Relaxed structures: Al3BP4

One point defect at a time was put into Al3BP4: B vacancy; Al vacancy (site 1 of 3); Al vacancy (site 2 of 3). The perfect cell has 32 atoms. Its lattice was held, and the atoms relaxed.

A neutral B vacancy in Al3BP4 (Cm), 32-atom cell, spin-polarized, relaxed in PBE (GPAW) (doubtful: the cell, or its vacuum, may be too small for this result):
31
Lattice="0 -7.4064 0 3.05 3.7032 -5.7248 10.8074 -3.7032 5.9112" pbc="T T T"
P 3.363 -1.852 -4.482
P 3.44 1.852 -4.398
Al 2.103 -3.694 -3.861
Al 2.103 -0.009 -3.861
B 5.252 1.852 -3.519
P 5.358 -4.437 -1.848
P 5.358 0.734 -1.848
P 1.683 -3.699 -1.597
P 1.683 -0.004 -1.597
P 8.789 -5.555 -1.49
P 8.483 -1.852 -1.462
Al 7.441 -3.82 -0.856
Al 7.441 0.116 -0.856
Al 10.563 -1.852 -0.375
Al 10.773 -5.555 -0.312
Al 3.586 -3.871 -0.286
Al 3.586 0.167 -0.286
P 3.798 -1.852 0.963
P 10.684 -7.426 1.132
P 10.684 -3.683 1.132
P 3.543 -5.555 1.306
P 7.298 -7.363 1.487
P 7.298 -3.747 1.487
Al 5.981 -1.852 1.948
Al 5.839 -5.555 1.981
B 9.108 -7.394 2.436
B 9.108 -3.715 2.436
P 9.239 -9.258 3.532
P 9.205 -5.555 3.587
Al 11.218 -9.258 4.831
Al 11.234 -5.555 4.871

A neutral Al vacancy (site 1 of 3) in Al3BP4 (Cm), 32-atom cell, spin-polarized, relaxed in PBE (GPAW) (doubtful: the cell, or its vacuum, may be too small for this result):
31
Lattice="0 -7.4064 0 3.05 3.7032 -5.7248 10.8074 -3.7032 5.9112" pbc="T T T"
P 3.36 -1.912 -4.345
P 3.33 1.774 -4.326
Al 2.01 -0.073 -3.764
Al 2.096 -3.767 -3.591
B 5.215 -1.801 -3.53
B 5.067 1.678 -3.353
P 5.697 -3.806 -2.681
P 5.284 -0.076 -2.228
P 8.575 -1.856 -1.477
P 1.54 -0.057 -1.513
P 8.6 -5.63 -1.331
P 2.027 -3.776 -1.256
Al 7.378 -3.734 -0.893
Al 7.275 -0.053 -0.871
Al 3.588 0.16 -0.478
Al 10.665 -5.591 -0.26
Al 10.623 -1.841 -0.313
P 3.65 -5.264 0.86
P 10.706 -7.431 1.239
P 10.642 -3.702 1.154
P 3.642 -1.33 1.447
P 7.231 -7.361 1.505
P 7.25 -3.657 1.489
Al 5.835 -5.479 1.949
Al 5.938 -1.801 2.136
B 9.068 -7.39 2.477
B 9.091 -3.695 2.471
P 9.206 -9.234 3.614
P 9.23 -5.593 3.625
Al 11.261 -9.185 4.905
Al 11.297 -5.742 4.945

A neutral Al vacancy (site 2 of 3) in Al3BP4 (Cm), 32-atom cell, spin-polarized, relaxed in PBE (GPAW) (doubtful: the cell, or its vacuum, may be too small for this result):
31
Lattice="0 -7.4064 0 3.05 3.7032 -5.7248 10.8074 -3.7032 5.9112" pbc="T T T"
P 3.673 -1.158 -4.458
P 3.673 1.158 -4.458
B 5.33 -1.716 -3.419
B 5.33 1.716 -3.419
P 5.323 -3.703 -2.37
P 1.686 -3.703 -2.255
P 5.436 0 -2.174
P 8.601 -5.542 -1.397
P 8.601 -1.865 -1.397
P 1.539 0 -1.21
Al 7.291 -3.703 -0.91
Al 7.399 0 -0.807
Al 3.562 -3.703 -0.705
Al 3.733 0 -0.4
Al 10.61 -5.589 -0.169
Al 10.61 -1.817 -0.169
P 3.8 -5.466 0.953
P 3.8 -1.941 0.953
P 10.61 -3.703 1.267
P 10.627 -7.406 1.371
P 7.247 -7.406 1.548
P 7.294 -3.703 1.5
Al 5.938 -5.521 2.043
Al 5.938 -1.885 2.043
Al 12.649 -3.703 2.428
B 9.011 -7.406 2.573
B 9.047 -3.703 2.556
P 9.149 -9.256 3.712
P 9.149 -5.557 3.712
Al 11.277 -9.036 4.796
Al 11.277 -5.777 4.796
